Relaxed structures: HfZrO4

In HfZrO4, every Zr atom was replaced by Si, Ti, Ge or W. Each began in the structure of HfZrO4, and the atoms and the lattice relaxed within its symmetry.

HfSiO4 (P-4m2), unstable to distortion according to a learned potential, relaxed in AM05 (SIESTA):
{"group": "P-4m2", "cell": {"a": 3.327, "c": 5.37}, "sites": [["Hf", "1a", 0, 0, 0], ["O", "2g", 0, 0.5, 0.3575], ["O", "2g", 0, 0.5, 0.8132], ["Si", "1c", 0.5, 0.5, 0.5]]}

HfGeO4 (P-4m2), unstable to distortion according to a learned potential, relaxed in AM05 (SIESTA):
{"group": "P-4m2", "cell": {"a": 3.442, "c": 5.338}, "sites": [["Ge", "1c", 0.5, 0.5, 0.5], ["Hf", "1a", 0, 0, 0], ["O", "2g", 0, 0.5, 0.3341], ["O", "2g", 0, 0.5, 0.8177]]}

HfWO4 (P4/mmm), relaxed in AM05 (SIESTA):
{"group": "P4/mmm", "cell": {"a": 3.541, "c": 4.889}, "sites": [["Hf", "1a", 0, 0, 0], ["O", "4i", 0, 0.5, 0.259], ["W", "1d", 0.5, 0.5, 0.5]]}
